Relaxed structures: PtNiGeSi

Superlattices of PtNiGeSi and PtPdGeSi were built with (100) interfaces. Each has n planes of Ni and then n of Pd, and n was varied. Indices refer to the conventional cell of the ordered crystal (Pm). Each stands free: its atoms and lattice relaxed, so the two kinds of layer share one in-plane lattice. The two pure crystals are given unstrained, in the same structure.

PtNiGeSi (Pm), relaxed in PBEsol (VASP):
{"group": "Pm", "cell": {"a": 5.422, "b": 3.492, "c": 5.917, "beta": 90.14}, "sites": [["Ge", "1a", 0.6928, 0, 0.8859], ["Ge", "1b", 0.3233, 0.5, 0.0651], ["Ni", "1b", 0.0005, 0.5, 0.7929], ["Ni", "1b", 0.4869, 0.5, 0.6892], ["Pt", "1a", 0.5023, 0, 0.3317], ["Pt", "1a", 0.9972, 0, 0.197], ["Si", "1a", 0.1797, 0, 0.5998], ["Si", "1b", 0.8174, 0.5, 0.4383]]}

Pt2NiPdGe2Si2 (Pm), 2 + 2 superlattice, relaxed in PBEsol (VASP):
{"group": "Pm", "cell": {"a": 6.024, "b": 3.538, "c": 11.051, "beta": 90.18}, "sites": [["Ge", "1a", 0.0817, 0, 0.6589], ["Ge", "1a", 0.1193, 0, 0.1505], ["Ge", "1b", 0.9262, 0.5, 0.8499], ["Ge", "1b", 0.9274, 0.5, 0.3283], ["Ni", "1b", 0.2131, 0.5, 0.0022], ["Ni", "1b", 0.3103, 0.5, 0.2523], ["Pd", "1b", 0.2006, 0.5, 0.4975], ["Pd", "1b", 0.3139, 0.5, 0.7577], ["Pt", "1a", 0.6667, 0, 0.245], ["Pt", "1a", 0.6782, 0, 0.7515], ["Pt", "1a", 0.7964, 0, 0.4966], ["Pt", "1a", 0.8029, 0, 0.0053], ["Si", "1a", 0.4095, 0, 0.4023], ["Si", "1a", 0.4123, 0, 0.9175], ["Si", "1b", 0.5625, 0.5, 0.0928], ["Si", "1b", 0.579, 0.5, 0.5917]]}

PtPdGeSi (Pm), relaxed in PBEsol (VASP):
{"group": "Pm", "cell": {"a": 5.637, "b": 3.579, "c": 6.103, "beta": 90.13}, "sites": [["Ge", "1a", 0.684, 0, 0.0847], ["Ge", "1b", 0.3188, 0.5, 0.9173], ["Pd", "1b", 0.0009, 0.5, 0.2053], ["Pd", "1b", 0.4937, 0.5, 0.315], ["Pt", "1a", 0.506, 0, 0.677], ["Pt", "1a", 0.999, 0, 0.7982], ["Si", "1a", 0.182, 0, 0.4222], ["Si", "1b", 0.8155, 0.5, 0.5802]]}
